Relaxed structures: Ga2AlBSb4

In Ga2AlBSb4, every Sb atom was replaced by P or As. Each began in the structure of Ga2AlBSb4, and the atoms and the lattice relaxed within its symmetry.

Ga2AlBSb4 (Cm), relaxed in PBEsol (VASP) (doubtful: the result may have an error that comes from the set-up or the analysis):
{"group": "Cm", "cell": {"a": 13.825, "b": 4.159, "c": 7.279, "beta": 99.69}, "sites": [["Al", "2a", 0.0002, 0, 0.9988], ["B", "2a", 0.4997, 0, 0.5014], ["Ga", "2a", 0.2467, 0, 0.7384], ["Ga", "2a", 0.2541, 0.5, 0.2655], ["Sb", "2a", 0.1674, 0.5, 0.5575], ["Sb", "2a", 0.1947, 0, 0.0648], ["Sb", "2a", 0.4399, 0, 0.7796], ["Sb", "2a", 0.4474, 0.5, 0.3438]]}

Ga2AlBSb4 (Cm), relaxed in LDA (CP2K) (doubtful: the result may have an error that comes from the set-up or the analysis):
{"group": "Cm", "cell": {"a": 13.696, "b": 4.124, "c": 7.207, "beta": 99.72}, "sites": [["Al", "2a", 0.0003, 0, 0.9986], ["B", "2a", 0, 0.5, 0.5021], ["Ga", "2a", 0.2467, 0, 0.7384], ["Ga", "2a", 0.2536, 0.5, 0.2646], ["Sb", "2a", 0.1679, 0.5, 0.5578], ["Sb", "2a", 0.1943, 0, 0.0646], ["Sb", "2a", 0.4401, 0, 0.7811], ["Sb", "2a", 0.447, 0.5, 0.3427]]}

Ga2AlBP4 (Cm), relaxed in r2SCAN (VASP) (doubtful: the result may have an error that comes from the set-up or the analysis):
{"group": "Cm", "cell": {"a": 12.236, "b": 3.683, "c": 6.463, "beta": 99.48}, "sites": [["Al", "2a", 0.0003, 0, 0.9983], ["B", "2a", 0.0011, 0.5, 0.5051], ["Ga", "2a", 0.246, 0, 0.7378], ["Ga", "2a", 0.254, 0.5, 0.2645], ["P", "2a", 0.1655, 0.5, 0.5564], ["P", "2a", 0.1939, 0, 0.0645], ["P", "2a", 0.4407, 0, 0.778], ["P", "2a", 0.4485, 0.5, 0.3454]]}

Ga2AlBP4 (Cm), relaxed in LDA (CP2K) (doubtful: the result may have an error that comes from the set-up or the analysis):
{"group": "Cm", "cell": {"a": 12.125, "b": 3.646, "c": 6.407, "beta": 99.47}, "sites": [["Al", "2a", 0.0001, 0, 0.9985], ["B", "2a", 0.0008, 0.5, 0.5043], ["Ga", "2a", 0.2461, 0, 0.7374], ["Ga", "2a", 0.2543, 0.5, 0.2654], ["P", "2a", 0.1649, 0.5, 0.5562], ["P", "2a", 0.194, 0, 0.0645], ["P", "2a", 0.4408, 0, 0.7768], ["P", "2a", 0.449, 0.5, 0.3469]]}

Ga2AlBAs4 (Cm), relaxed in LDA (CP2K) (doubtful: the result may have an error that comes from the set-up or the analysis):
{"group": "Cm", "cell": {"a": 12.642, "b": 3.808, "c": 6.666, "beta": 99.58}, "sites": [["Al", "2a", 0.0002, 0, 0.9981], ["As", "2a", 0.1662, 0.5, 0.5567], ["As", "2a", 0.1936, 0, 0.0645], ["As", "2a", 0.4406, 0, 0.7795], ["As", "2a", 0.4484, 0.5, 0.3447], ["B", "2a", 0.0006, 0.5, 0.504], ["Ga", "2a", 0.2462, 0, 0.7381], ["Ga", "2a", 0.2541, 0.5, 0.2644]]}
